Relaxed structures: Sc4InN5

Films of Sc4InN5 with (110) faces were cut to different thicknesses. Each has the bulk's composition, and bare surfaces. Indices refer to the conventional cell of the ordered crystal (I4/mmm). On the cubic axes of the simpler crystal in which Sc and In aren't told apart, (110) is of the type {100}. The in-plane lattice was held at the bulk's, and all atoms relaxed.

The (110) surface of Sc4InN5 (I4/mmm), 4.5 Å film, relaxed in PBEsol (VASP):
20
Lattice="4.5044 0 0 -2.2522 11.3285 0 0 0 15.2522" pbc="T T F"
N 2.252 0 6.428
In 0 0 6.495
N 0 2.343 6.583
Sc 2.252 2.281 6.564
Sc 0 4.546 6.57
N 2.252 4.539 6.569
N 0 6.79 6.569
Sc 2.252 6.782 6.57
Sc 0 9.047 6.564
N 2.252 8.986 6.583
Sc 0 2.281 8.688
N 2.252 2.343 8.669
N 0 4.539 8.683
Sc 2.252 4.546 8.682
Sc 0 6.782 8.682
N 2.252 6.79 8.683
N 0 8.986 8.669
Sc 2.252 9.047 8.688
N 0 0 8.824
In 2.252 0 8.757

The (110) surface of Sc4InN5 (I4/mmm), 6.8 Å film, relaxed in PBEsol (VASP):
30
Lattice="4.5044 0 0 -2.2522 11.3285 0 0 0 17.5044" pbc="T T F"
In 0 0 6.438
N 2.252 0 6.437
Sc 2.252 2.318 6.575
N 0 2.359 6.56
Sc 0 4.546 6.589
N 2.252 4.535 6.565
N 0 6.794 6.565
Sc 2.252 6.783 6.589
Sc 0 9.01 6.575
N 2.252 8.97 6.56
N 0 0 8.752
In 2.252 0 8.752
Sc 0 2.246 8.752
N 2.252 2.341 8.752
N 0 4.543 8.752
Sc 2.252 4.547 8.752
Sc 0 6.782 8.752
N 2.252 6.785 8.752
N 0 8.988 8.752
Sc 2.252 9.082 8.752
Sc 2.252 2.318 10.929
N 0 2.359 10.944
Sc 0 4.546 10.915
N 2.252 4.535 10.939
N 0 6.794 10.939
Sc 2.252 6.783 10.915
Sc 0 9.01 10.929
N 2.252 8.97 10.944
In 0 0 11.067
N 2.252 0 11.067

The (110) surface of Sc4InN5 (I4/mmm), 9.0 Å film, relaxed in PBEsol (VASP):
40
Lattice="4.5044 0 0 -2.2522 11.3285 0 0 0 19.7566" pbc="T T F"
In 0 0 6.427
N 2.252 0 6.407
Sc 2.252 2.33 6.574
N 0 2.357 6.574
N 2.252 4.54 6.574
Sc 0 4.554 6.596
N 0 6.788 6.574
Sc 2.252 6.775 6.596
Sc 0 8.999 6.574
N 2.252 8.971 6.574
In 2.252 0 8.701
Sc 0 2.263 8.749
N 2.252 2.345 8.732
N 0 8.983 8.732
Sc 2.252 9.065 8.749
N 0 0 8.76
N 0 4.541 8.75
Sc 2.252 4.541 8.769
Sc 0 6.787 8.769
N 2.252 6.788 8.75
N 2.252 0 10.996
N 0 2.345 11.024
Sc 2.252 2.263 11.007
Sc 0 4.541 10.988
N 2.252 4.541 11.006
N 0 6.788 11.006
Sc 2.252 6.787 10.988
N 2.252 8.983 11.024
Sc 0 9.065 11.007
In 0 0 11.056
Sc 0 2.33 13.183
N 2.252 2.357 13.183
N 0 4.54 13.183
Sc 2.252 4.554 13.161
Sc 0 6.775 13.161
N 2.252 6.788 13.183
N 0 8.971 13.183
Sc 2.252 8.999 13.183
N 0 0 13.35
In 2.252 0 13.33
